Relaxed structures from a DFT study of interstitial As in TiO2 (P42/mnm)

They can include metastable forms and reference structures, such as a clean host or a free molecule. Learned potentials proposed many of the starting structures, and made any amorphous part.

A periodic cell (AsO52Ti26, charge +1), relaxed in r2SCAN:
79
Lattice="9.1927 0 -2.9531 0 4.5963 -8.8593 4.5963 9.1927 0" pbc="T T T"
Ti 9.151 4.683 -11.709
O 9.953 8.207 -10.362
O 8.264 10.091 -10.363
Ti 11.456 11.432 -10.38
O 10.122 12.876 -10.4
O 8.021 5.398 -10.255
Ti 6.788 6.876 -10.348
O 3.389 7.827 -8.981
Ti 4.629 9.392 -8.954
Ti 4.672 4.449 -8.94
O 7.761 7.762 -8.879
O 6.016 10.635 -8.879
O 10.555 10.562 -8.895
O 12.398 12.296 -8.865
O 7.829 12.353 -8.916
Ti 9.096 4.477 -8.807
O 5.734 6.126 -8.762
Ti 9.167 9.243 -8.843
O 10.383 6.015 -8.578
O 0.902 3.698 -7.371
O 5.58 3.667 -7.423
O 3.659 5.2 -7.407
O 8.163 5.407 -7.362
As 1.433 6.537 -7.399
Ti 7.024 6.889 -7.402
Ti 4 6.997 -7.425
O 5.442 8.336 -7.398
O 10.114 8.335 -7.41
O 3.675 10.097 -7.404
O 8.249 10.065 -7.398
O 12.863 10.073 -7.356
Ti 6.916 11.546 -7.411
Ti 11.51 11.457 -7.344
O 5.78 6.114 -6.016
Ti 9.232 9.185 -5.95
O 5.987 10.637 -5.952
O 3.253 3.14 -5.929
O 7.813 3.136 -5.912
Ti 4.658 4.442 -5.893
Ti 9.242 4.607 -5.87
O 10.564 6.01 -5.9
O 7.794 7.754 -5.925
Ti 4.591 9.375 -5.857
O 10.541 10.604 -5.912
O 3.366 7.793 -5.842
O 3.68 5.456 -4.487
O 8.208 5.452 -4.469
Ti 6.773 6.942 -4.48
O 10.084 8.304 -4.455
O 8.256 10.061 -4.474
Ti 2.3 2.283 -4.425
Ti 6.941 2.263 -4.419
O 0.876 3.683 -4.432
O 5.569 3.727 -4.434
O 10.115 3.742 -4.438
Ti 2.359 6.877 -4.408
Ti 11.476 6.978 -4.434
O 5.529 8.356 -4.43
O 12.813 10.037 -4.438
O 3.24 3.208 -3.058
O 1.388 1.407 -3.042
O 5.914 1.428 -2.991
Ti 4.596 4.606 -2.986
Ti 9.103 4.647 -2.996
O 5.967 6.027 -3
O 10.56 5.972 -2.969
O 7.782 7.781 -3.008
O 12.388 7.765 -2.954
Ti 9.126 9.241 -3.002
O 7.788 3.136 -2.939
O 3.209 7.796 -2.948
Ti 4.646 9.181 -2.866
Ti 6.891 6.932 -1.553
O 3.71 0.864 -1.506
Ti 2.362 2.341 -1.529
O 5.524 3.783 -1.524
O 3.682 5.528 -1.54
O 5.469 8.252 -1.472
O 1.319 1.341 -0.479

A periodic cell (AsO52Ti26, charge +3), relaxed in r2SCAN:
79
Lattice="9.1927 0 -2.9531 0 4.5963 -8.8593 4.5963 9.1927 0" pbc="T T T"
Ti 13.742 13.687 -11.792
O 9.961 8.107 -10.543
Ti 6.686 6.853 -10.267
O 8.307 10.148 -10.259
Ti 11.58 11.462 -10.292
O 10.133 12.83 -10.34
O 8.223 5.456 -10.225
Ti 4.691 4.443 -8.858
Ti 9.242 4.648 -8.884
O 1.735 5.901 -8.857
O 3.262 7.84 -8.857
O 7.774 7.766 -8.881
O 10.645 10.495 -8.905
O 6.022 10.607 -8.863
O 5.979 5.963 -8.804
Ti 9.142 9.107 -8.817
Ti 4.668 9.253 -8.836
O 7.793 12.421 -8.849
O 12.4 12.365 -8.847
O 5.521 3.638 -7.377
O 3.822 5.477 -7.364
O 8.324 5.476 -7.355
Ti 2.609 6.856 -7.358
Ti 6.921 6.874 -7.356
Ti 11.435 6.859 -7.379
O 10.064 8.236 -7.396
O 5.517 8.282 -7.377
O 3.752 10.102 -7.383
O 8.291 10.06 -7.432
O 12.937 10.107 -7.386
Ti 11.521 11.422 -7.44
Ti 6.928 11.509 -7.351
O 5.492 12.87 -7.386
Ti 9.123 4.488 -5.959
O 1.454 5.988 -5.955
O 10.536 10.569 -5.968
O 3.219 3.182 -5.905
O 7.768 3.174 -5.901
Ti 4.624 4.548 -5.881
O 10.643 5.922 -5.884
O 6.026 5.973 -5.894
O 3.216 7.829 -5.872
O 7.771 7.801 -5.91
Ti 4.652 9.172 -5.906
Ti 9.134 9.178 -5.9
O 6.036 10.581 -5.901
Ti 6.699 2.24 -4.507
O 3.725 5.501 -4.454
O 8.315 5.549 -4.512
Ti 11.547 6.913 -4.521
O 10.109 8.267 -4.479
O 12.8 10.083 -4.526
Ti 2.266 2.275 -4.408
O 0.905 3.662 -4.411
O 5.483 3.685 -4.405
Ti 6.818 6.925 -4.434
O 5.517 8.304 -4.422
O 8.317 10.061 -4.416
O 9.959 3.514 -4.223
O 6.022 1.356 -2.963
As 9.287 2.395 -2.956
O 3.215 3.24 -2.977
O 7.709 3.281 -2.958
Ti 4.568 4.686 -2.953
Ti 9.119 5.05 -2.96
O 10.638 6.018 -2.966
O 3.208 7.787 -2.992
O 12.399 7.805 -2.966
Ti 9.234 9.083 -2.994
O 1.458 1.404 -2.898
O 6.024 5.989 -2.941
O 7.843 7.745 -2.946
Ti 4.592 9.266 -2.937
O 3.847 0.883 -1.506
Ti 2.618 2.24 -1.505
O 5.467 3.68 -1.484
O 3.737 5.524 -1.462
Ti 6.851 6.958 -1.457
O 5.489 8.306 -1.474

A periodic cell (AsO52Ti26, charge +5), relaxed in r2SCAN:
79
Lattice="9.1927 0 -2.9531 0 4.5963 -8.8593 4.5963 9.1927 0" pbc="T T T"
O 10.037 8.262 -10.361
O 8.258 10.077 -10.357
Ti 11.359 11.393 -10.362
O 10.106 12.886 -10.38
O 8.428 5.633 -10.344
As 9.903 6.59 -10.344
Ti 6.64 7.009 -10.327
Ti 4.598 4.446 -8.915
O 10.512 5.959 -8.896
O 3.363 7.783 -8.876
O 7.819 7.75 -8.914
Ti 4.571 9.455 -8.932
O 10.535 10.572 -8.874
O 5.987 10.657 -8.881
O 7.831 12.325 -8.898
O 12.356 12.335 -8.901
Ti 9.177 4.283 -8.781
O 1.316 5.964 -8.845
O 5.788 6.135 -8.766
Ti 9.11 9.303 -8.792
O 5.557 3.679 -7.41
O 3.638 5.275 -7.399
O 8.274 5.387 -7.419
Ti 7.142 6.847 -7.413
Ti 4.202 7.001 -7.429
O 10.102 8.301 -7.448
O 5.519 8.384 -7.408
O 3.671 10.129 -7.393
O 8.249 10.063 -7.355
O 12.872 10.101 -7.384
Ti 6.93 11.543 -7.397
O 5.481 12.862 -7.409
Ti 11.481 11.486 -7.316
O 5.81 6.125 -6.052
O 10.57 6.002 -5.987
O 3.237 3.15 -5.901
O 7.814 3.14 -5.897
Ti 4.665 4.451 -5.895
Ti 9.25 4.569 -5.89
O 7.831 7.746 -5.921
O 3.375 7.77 -5.948
Ti 9.284 9.146 -5.915
Ti 4.631 9.398 -5.895
O 10.577 10.582 -5.899
O 6 10.66 -5.906
O 3.664 5.466 -4.494
O 8.215 5.463 -4.516
Ti 11.383 6.88 -4.517
Ti 2.396 6.975 -4.48
Ti 6.771 6.973 -4.497
O 8.292 10.063 -4.454
Ti 2.394 2.236 -4.407
Ti 6.956 2.248 -4.385
O 0.933 3.648 -4.403
O 5.523 3.701 -4.411
O 10.099 3.709 -4.402
O 10.088 8.292 -4.429
O 5.527 8.378 -4.446
O 12.868 10.027 -4.416
Ti 9.034 4.687 -3.061
Ti 4.551 4.664 -3.036
O 5.965 6.023 -3.008
O 10.523 5.971 -2.991
O 12.339 7.731 -2.969
O 3.182 7.793 -3.009
O 7.787 7.77 -3.01
Ti 9.127 9.212 -2.95
Ti 4.627 9.275 -2.969
O 1.412 1.419 -2.913
O 5.965 1.402 -2.927
O 3.217 3.188 -2.923
O 7.786 3.175 -2.93
Ti 6.917 6.867 -1.57
O 3.655 0.855 -1.465
Ti 2.348 2.356 -1.463
O 5.496 3.814 -1.501
O 3.646 5.537 -1.538
O 5.5 8.269 -1.535
Ti 4.525 8.907 -0.119

A periodic cell (AsO52Ti26, charge +5), relaxed in r2SCAN:
79
Lattice="9.1927 0 -2.9531 0 4.5963 -8.8593 4.5963 9.1927 0" pbc="T T T"
O 8.303 5.416 -10.357
O 10.1 8.313 -10.357
Ti 6.957 6.778 -10.293
O 8.259 10.039 -10.299
Ti 11.528 11.454 -10.289
O 10.141 12.837 -10.332
O 6.014 5.975 -8.892
O 10.572 6.003 -8.882
O 7.822 7.739 -8.869
Ti 4.704 9.187 -8.903
Ti 4.702 4.456 -8.811
Ti 9.202 4.569 -8.85
O 3.28 7.75 -8.822
Ti 9.219 9.074 -8.809
O 5.995 10.608 -8.846
O 10.623 10.564 -8.813
O 7.85 12.328 -8.848
O 12.426 12.334 -8.834
Ti 4.631 13.552 -8.794
O 0.964 3.698 -7.359
O 3.648 5.442 -7.446
O 8.241 5.449 -7.399
Ti 2.279 6.946 -7.378
Ti 6.823 6.926 -7.376
O 5.524 8.302 -7.381
O 10.102 8.268 -7.358
O 8.282 10.036 -7.38
O 12.899 10.026 -7.357
O 3.704 10.07 -7.403
Ti 6.976 11.404 -7.388
Ti 11.524 11.387 -7.392
O 5.564 3.705 -7.317
Ti 4.505 4.684 -5.952
Ti 9.171 4.786 -5.966
Ti 4.587 9.265 -5.951
O 3.199 3.172 -5.868
O 5.955 6.011 -5.912
O 10.577 6.008 -5.901
O 7.812 7.73 -5.917
O 3.183 7.774 -5.949
Ti 9.099 9.144 -5.859
O 5.985 10.597 -5.893
O 10.525 10.589 -5.94
O 8.026 3.002 -5.685
Ti 2.26 2.371 -4.471
Ti 2.28 6.886 -4.486
O 5.548 8.299 -4.46
Ti 6.484 2.265 -4.42
As 9.2 2.274 -4.424
O 0.907 3.725 -4.4
O 10.163 3.73 -4.428
O 5.486 3.757 -4.447
O 3.667 5.502 -4.432
O 8.262 5.466 -4.422
Ti 6.878 6.838 -4.442
Ti 11.502 6.863 -4.436
O 10.127 8.289 -4.439
O 8.253 10.031 -4.386
O 12.831 10.013 -4.423
O 8.026 3.002 -3.159
O 3.274 3.155 -3.008
O 5.975 6.02 -2.951
O 10.583 6.009 -2.953
O 3.223 7.734 -2.95
O 7.833 7.723 -2.951
O 12.421 7.732 -2.956
Ti 4.614 8.963 -3.034
Ti 9.208 9.064 -2.971
O 5.938 1.393 -2.896
Ti 4.607 4.676 -2.94
Ti 9.189 4.78 -2.868
O 1.18 1.55 -2.737
O 3.727 0.792 -1.457
Ti 2.722 2.28 -1.487
O 5.554 3.71 -1.516
O 3.679 5.453 -1.464
Ti 6.93 6.912 -1.464
O 5.542 8.277 -1.479
O 1.187 1.547 -0.207

A periodic cell (AsO52Ti26, charge +3), relaxed in r2SCAN:
79
Lattice="9.1927 0 -2.9531 0 4.5963 -8.8593 4.5963 9.1927 0" pbc="T T T"
O 8.338 5.558 -10.383
O 8.371 10.122 -10.371
Ti 6.933 6.987 -10.307
O 10.13 8.269 -10.313
Ti 11.544 11.491 -10.315
O 10.14 12.899 -10.33
Ti 4.598 4.561 -8.859
Ti 9.168 4.715 -8.898
O 1.457 5.96 -8.862
O 6.048 5.99 -8.927
O 10.635 5.99 -8.856
O 3.197 7.795 -8.851
O 7.802 7.846 -8.898
Ti 9.176 9.286 -8.906
O 10.649 10.628 -8.853
O 12.407 12.445 -8.854
Ti 4.659 9.114 -8.834
O 6.025 10.54 -8.827
O 7.787 12.412 -8.847
Ti 4.687 13.717 -8.83
O 0.923 3.7 -7.367
O 5.466 3.68 -7.387
O 3.71 5.496 -7.393
O 8.372 5.52 -7.38
Ti 6.868 6.838 -7.418
Ti 2.324 6.903 -7.396
O 5.453 8.243 -7.361
O 10.15 8.318 -7.421
O 3.72 10.116 -7.405
O 12.874 10.15 -7.355
O 8.382 10.167 -7.415
Ti 6.896 11.453 -7.414
Ti 11.517 11.612 -7.397
O 7.834 7.933 -6.188
Ti 9.395 4.572 -5.964
O 6.036 5.87 -5.97
Ti 9.353 9.217 -6.022
O 5.974 10.573 -5.955
O 3.224 3.092 -5.852
Ti 4.41 4.53 -5.946
O 10.681 5.982 -5.928
O 3.228 7.801 -5.904
Ti 4.488 9.259 -5.924
O 10.604 10.651 -5.883
O 7.731 3.4 -5.827
O 0.916 3.634 -4.477
O 10.196 3.646 -4.455
O 8.336 0.952 -4.403
Ti 2.177 2.209 -4.44
Ti 6.975 2.217 -4.429
O 5.516 3.768 -4.434
Ti 6.813 5.198 -4.419
O 3.699 5.494 -4.44
O 8.606 5.535 -4.444
Ti 2.329 6.907 -4.449
Ti 11.532 6.934 -4.409
As 7.199 7.856 -4.449
O 10.105 8.291 -4.447
O 5.536 8.449 -4.43
O 8.019 9.651 -4.44
O 7.733 3.419 -3.061
O 6.011 1.449 -2.989
O 3.23 3.094 -3.028
Ti 9.424 4.534 -2.964
O 3.219 7.821 -2.961
O 12.406 7.83 -2.96
O 1.392 1.378 -2.913
Ti 4.398 4.554 -2.888
O 6.016 5.881 -2.894
O 10.67 6 -2.937
Ti 4.539 9.212 -2.909
Ti 9.361 9.22 -2.895
O 7.835 7.931 -2.696
O 3.801 0.947 -1.466
Ti 2.364 2.2 -1.461
O 5.453 3.667 -1.488
O 3.689 5.491 -1.455
Ti 6.907 6.849 -1.463
O 5.467 8.255 -1.489

A periodic cell (AsO128Ti64, charge +1), relaxed in r2SCAN:
193
Lattice="-9.1927 -9.1927 0 9.1927 -9.1927 0 0 -9.1927 11.8124" pbc="T T T"
O -1.392 -15.223 0.002
O -3.199 -12.414 0.006
O 1.386 -12.402 0.011
O -1.379 -10.634 0.002
O 3.179 -10.592 0
O 7.814 -10.568 0.014
Ti -0.026 -9.23 0.002
Ti 4.575 -9.188 0.014
O 1.361 -7.797 0.011
O -1.425 -6.005 -0.001
O 3.176 -6.005 0.015
Ti -0.004 -4.582 0.009
Ti 4.573 -4.607 0.006
O 1.376 -3.21 0.018
Ti 0.028 -18.3 0.079
O -3.405 -7.688 0.108
O -1.062 -17.553 1.54
As 1.498 -16.456 1.473
Ti -2.331 -16.119 1.489
O 0.806 -14.792 1.481
O -3.714 -14.691 1.482
O -5.513 -12.897 1.484
O -0.874 -12.92 1.479
O 3.684 -12.843 1.481
Ti -2.255 -11.563 1.493
Ti -6.914 -11.503 1.484
Ti 2.26 -11.471 1.484
Ti 6.931 -11.437 1.46
O -8.28 -10.099 1.511
O -3.623 -10.149 1.48
O 0.879 -10.082 1.484
O 5.494 -10.082 1.488
O -5.518 -8.588 1.481
O -0.958 -8.317 1.483
O 3.666 -8.306 1.484
Ti -2.17 -6.893 1.482
Ti 2.265 -6.907 1.481
Ti -5.16 -6.792 1.469
O 0.866 -5.505 1.484
O -3.743 -5.439 1.487
O -0.926 -3.698 1.485
Ti -4.604 -13.814 2.94
O 1.381 -12.403 2.95
O 1.36 -7.797 2.949
O -3.403 -7.692 2.866
O 3.18 -6.004 2.946
Ti -0.072 -18.459 3.038
O -3.259 -16.967 2.984
O -1.404 -15.21 2.98
O 3.376 -15.185 3.043
Ti -0.004 -13.786 3.012
Ti 4.6 -13.581 3.034
O -7.822 -12.401 2.959
O -3.197 -12.411 2.963
O 6 -12.346 2.962
O -5.982 -10.655 2.987
O -1.38 -10.631 2.962
O 3.176 -10.593 2.967
O 7.797 -10.618 2.988
Ti -4.545 -9.38 3.003
Ti -0.026 -9.201 3.003
Ti 4.576 -9.184 2.961
O -1.43 -6.008 2.97
Ti -0.006 -4.589 2.962
O 1.225 -16.957 3.253
O 3.683 -17.537 4.422
Ti -2.293 -16.095 4.429
O -3.704 -14.683 4.434
O 0.953 -14.645 4.449
O -5.516 -12.899 4.429
O -0.912 -12.927 4.445
O 8.267 -12.896 4.434
Ti -2.275 -11.527 4.443
Ti 2.258 -11.45 4.444
O 0.877 -10.082 4.436
O 5.495 -10.092 4.434
O -0.979 -8.309 4.41
O 3.67 -8.308 4.437
Ti -2.403 -6.876 4.446
Ti 2.28 -6.901 4.422
O 0.876 -5.495 4.426
O 0.875 -19.313 4.461
O -0.982 -17.546 4.486
Ti 2.372 -16.088 4.486
O 5.519 -14.617 4.461
O 3.667 -12.857 4.479
Ti -6.918 -11.541 4.465
Ti 6.889 -11.489 4.498
O -3.657 -10.108 4.472
O 1.377 -21.597 5.925
O -1.397 -19.804 5.936
O 3.175 -19.79 5.907
Ti -4.582 -18.389 5.897
Ti 4.549 -18.379 5.947
O -3.233 -16.973 5.934
O 1.397 -16.991 5.942
O 5.943 -16.972 5.909
O -5.998 -15.186 5.868
O -1.389 -15.208 5.914
Ti -4.608 -13.793 5.875
Ti 0.025 -13.818 5.941
Ti 9.146 -13.803 5.901
O -3.204 -12.393 5.902
O 1.371 -12.38 5.919
O 5.981 -12.38 5.931
O -1.391 -10.609 5.905
O 3.179 -10.591 5.909
Ti -0.049 -9.167 5.945
O 1.367 -7.791 5.877
O -1.429 -6.011 5.89
Ti 0.025 -18.38 5.953
O 3.209 -15.189 5.971
Ti 4.597 -13.794 5.975
Ti -6.9 -16.085 7.349
O -0.914 -22.102 7.39
Ti -2.303 -20.679 7.418
Ti 2.295 -20.691 7.401
O -3.698 -19.291 7.384
O 0.881 -19.28 7.416
O -5.51 -17.503 7.371
O -0.925 -17.491 7.402
O 3.67 -17.5 7.4
Ti -2.311 -16.084 7.375
Ti 2.279 -16.093 7.428
Ti 6.891 -16.095 7.405
O -8.304 -14.692 7.365
O -3.671 -14.659 7.367
O 0.887 -14.701 7.408
O 5.493 -14.68 7.404
O -5.493 -12.864 7.368
O -0.917 -12.908 7.391
O 3.684 -12.88 7.405
Ti -2.313 -11.498 7.374
Ti 2.282 -11.486 7.377
O -3.712 -10.091 7.385
O 0.884 -10.082 7.375
O -0.931 -8.293 7.382
O -5.945 -15.162 8.75
Ti 0.021 -23.013 8.834
Ti -4.646 -18.375 8.83
O -7.79 -16.975 8.771
Ti -4.561 -13.77 8.811
O -1.391 -10.58 8.83
O -3.204 -21.597 8.874
O 1.378 -21.576 8.861
O -1.391 -19.807 8.878
O 3.178 -19.779 8.87
Ti -0.054 -18.364 8.883
Ti 4.598 -18.386 8.884
O -3.23 -16.97 8.863
O 1.362 -16.986 8.889
O 5.961 -16.979 8.851
O -1.417 -15.205 8.892
O 3.183 -15.199 8.884
O 7.796 -15.202 8.86
Ti -0.036 -13.79 8.882
Ti 4.574 -13.796 8.903
O -3.192 -12.352 8.866
O 1.379 -12.407 8.851
O 3.179 -10.597 8.87
Ti 0.056 -9.165 8.906
O 0.96 -23.84 10.326
O -0.914 -22.126 10.335
O 3.683 -22.041 10.298
Ti -2.291 -20.741 10.345
Ti 2.261 -20.654 10.334
O -3.652 -19.314 10.307
O 0.88 -19.275 10.346
O 5.498 -19.272 10.346
O -5.451 -17.52 10.33
O 3.67 -17.497 10.344
O 8.232 -17.517 10.32
Ti -2.379 -16.066 10.326
Ti -6.79 -16.035 10.269
O 5.483 -14.69 10.346
O -3.654 -14.603 10.314
O -0.911 -12.878 10.346
O 3.672 -12.903 10.347
Ti 2.24 -11.501 10.318
Ti -2.233 -11.405 10.3
O 0.864 -10.137 10.33
O -0.975 -17.501 10.372
Ti 2.273 -16.098 10.364
Ti 6.9 -16.111 10.353
O 0.878 -14.687 10.353
O -7.831 -17.043 11.332
Ti 4.623 -22.762 11.745
O -5.776 -15.158 11.717
Ti -0.009 -22.978 11.771
O 6.025 -21.523 11.811
O -5.99 -19.837 11.794
Ti -4.54 -18.563 11.76
O 5.946 -16.974 11.807

A periodic cell (AsO128Ti64, charge +3), relaxed in r2SCAN:
193
Lattice="-9.1927 -9.1927 0 9.1927 -9.1927 0 0 -9.1927 11.8124" pbc="T T T"
O -1.411 -15.179 0.01
Ti 4.591 -13.786 0.047
O -5.984 -10.585 0.005
O 3.183 -10.586 -0.001
O 7.787 -10.597 0.031
Ti 4.627 -9.237 0.032
Ti 9.162 -9.213 0.048
O -7.791 -7.806 0.021
Ti -0.015 -4.559 0.029
O 5.985 -12.412 0.056
Ti -2.295 -11.477 1.424
O -3.691 -10.086 1.444
O 0.884 -10.085 1.444
Ti 2.294 -6.887 1.435
O -0.91 -17.476 1.488
Ti -2.312 -16.085 1.462
Ti 2.297 -16.082 1.511
O -3.713 -14.704 1.461
O 0.896 -14.686 1.469
O -5.506 -12.893 1.454
O -0.894 -12.876 1.455
O 3.685 -12.894 1.491
Ti -6.896 -11.488 1.485
Ti 2.286 -11.479 1.458
Ti 6.898 -11.483 1.522
O -8.307 -10.086 1.499
O 5.505 -10.087 1.501
O -5.482 -8.284 1.469
O -0.911 -8.281 1.456
O 3.71 -8.285 1.473
Ti -2.316 -6.888 1.479
O -3.715 -5.511 1.481
O 0.896 -5.495 1.476
O -0.893 -3.685 1.487
O -1.418 -15.153 2.947
Ti -4.598 -13.792 2.897
Ti -0.016 -13.747 2.91
O -3.205 -12.414 2.888
O -6.009 -10.584 2.943
O -1.408 -10.596 2.915
O 3.209 -10.583 2.937
Ti -4.565 -9.229 2.915
Ti -0.043 -9.205 2.897
O 1.402 -7.806 2.924
O -1.411 -5.987 2.932
O 3.177 -5.994 2.948
Ti -0.025 -18.348 2.966
O -3.196 -16.958 2.979
O 1.402 -16.991 2.952
O 3.206 -15.187 2.96
Ti 4.608 -13.793 2.968
O -7.811 -12.384 2.954
O 1.408 -12.384 2.953
O 5.995 -12.389 2.967
O 7.793 -10.579 2.979
Ti 4.594 -9.149 2.962
O -3.18 -7.814 2.951
Ti -0.007 -4.612 2.966
Ti 2.27 -6.912 4.347
O 0.883 -19.267 4.428
O 3.697 -17.486 4.392
Ti 2.316 -16.097 4.433
Ti -2.316 -15.991 4.419
O -3.761 -14.693 4.414
O 0.909 -14.727 4.388
O 5.525 -14.681 4.432
O -5.53 -12.865 4.384
O -0.86 -12.888 4.428
O 3.716 -12.889 4.43
O 8.274 -12.913 4.444
Ti -2.322 -11.553 4.364
Ti -6.947 -11.467 4.416
Ti 2.357 -11.494 4.39
O -3.746 -10.145 4.421
O 0.933 -10.095 4.393
O 5.492 -10.08 4.435
O -0.844 -8.255 4.386
O 3.675 -8.289 4.439
Ti -2.275 -6.914 4.432
O 0.89 -5.511 4.427
O -0.896 -17.422 4.454
Ti 6.901 -11.497 4.45
O -1.386 -10.48 5.627
Ti 4.507 -18.374 5.837
Ti -4.807 -13.792 5.824
Ti 0.165 -13.819 5.842
O -3.184 -12.519 5.846
Ti 0.128 -9.198 5.804
O 1.378 -21.582 5.891
O -1.395 -19.77 5.908
O 3.179 -19.781 5.908
Ti 0.005 -18.371 5.883
O -3.199 -16.957 5.892
O 1.418 -17.003 5.896
O -6.029 -15.2 5.891
O 3.215 -15.194 5.894
Ti 4.607 -13.794 5.899
O 1.465 -12.413 5.878
O 5.991 -12.385 5.916
O 3.205 -10.58 5.91
Ti 4.601 -9.204 5.894
O -3.233 -7.798 5.855
O 1.358 -7.777 5.925
Ti -0.014 -4.632 5.916
O -1.503 -14.993 5.994
O -1.361 -6.087 5.958
O -0.916 -22.102 7.378
Ti -2.288 -20.679 7.379
Ti 2.237 -20.682 7.377
O -3.686 -19.26 7.378
O 0.88 -19.273 7.377
O -5.507 -17.467 7.377
O 3.68 -17.508 7.377
O -0.889 -17.441 7.378
Ti -2.303 -16.214 7.375
Ti -6.887 -16.117 7.378
Ti 2.337 -16.126 7.379
Ti 6.795 -16.133 7.377
O 0.942 -14.753 7.377
O -8.271 -14.673 7.378
O 5.502 -14.723 7.377
O -3.729 -14.625 7.377
Ti -2.404 -13.217 7.385
O -5.539 -12.883 7.378
O -0.624 -12.857 7.378
O 3.715 -12.898 7.377
Ti 2.334 -11.491 7.379
As -2.018 -10.554 7.378
O 0.88 -10.131 7.378
O -3.671 -9.959 7.377
O -1.191 -8.742 7.378
Ti -0.02 -23.018 8.84
O -3.202 -21.576 8.84
O -1.396 -19.769 8.849
O 3.178 -19.782 8.847
O -7.837 -16.97 8.829
O 7.831 -15.279 8.797
O -1.504 -14.986 8.759
O 3.204 -10.581 8.847
O 1.376 -21.581 8.864
Ti -4.593 -18.395 8.857
Ti 0.003 -18.37 8.867
Ti 4.518 -18.387 8.929
O -3.2 -16.955 8.861
O 1.418 -17.003 8.86
O 5.96 -16.99 8.899
O -6.031 -15.203 8.866
O 3.215 -15.194 8.863
Ti -4.807 -13.797 8.935
Ti 0.178 -13.843 8.898
Ti 4.611 -13.799 8.86
O -3.187 -12.519 8.915
O 1.463 -12.416 8.878
Ti 0.132 -9.202 8.946
O -1.385 -10.477 9.13
O 0.888 -23.897 10.329
O -0.921 -22.104 10.313
Ti -2.296 -20.687 10.308
Ti 2.242 -20.66 10.337
O -3.702 -19.27 10.319
O 0.881 -19.266 10.328
O 5.448 -19.335 10.334
O -5.52 -17.482 10.316
O -0.897 -17.42 10.299
Ti 2.324 -16.103 10.327
Ti 6.93 -16.123 10.324
Ti -2.32 -15.997 10.338
O -3.763 -14.693 10.343
O 5.525 -14.681 10.322
O -0.861 -12.889 10.332
O 3.716 -12.89 10.325
O 3.659 -22.058 10.37
O 3.698 -17.488 10.365
O 8.35 -17.448 10.369
Ti -6.925 -16.104 10.411
O 0.909 -14.73 10.368
Ti -2.298 -11.565 10.396
Ti 2.355 -11.502 10.364
O 0.934 -10.095 10.363
O 3.175 -24.378 11.808
Ti -0.006 -22.997 11.789
O -3.199 -21.58 11.789
O 1.38 -21.576 11.802
O -1.402 -19.768 11.778
Ti -4.604 -18.346 11.791
Ti -0.023 -18.345 11.787
O -3.198 -16.958 11.775
O 1.402 -16.992 11.804
O 6.012 -17.007 11.805
O -1.418 -15.154 11.808
O 3.206 -15.188 11.798
Ti 4.619 -13.796 11.784
O 1.409 -12.387 11.803
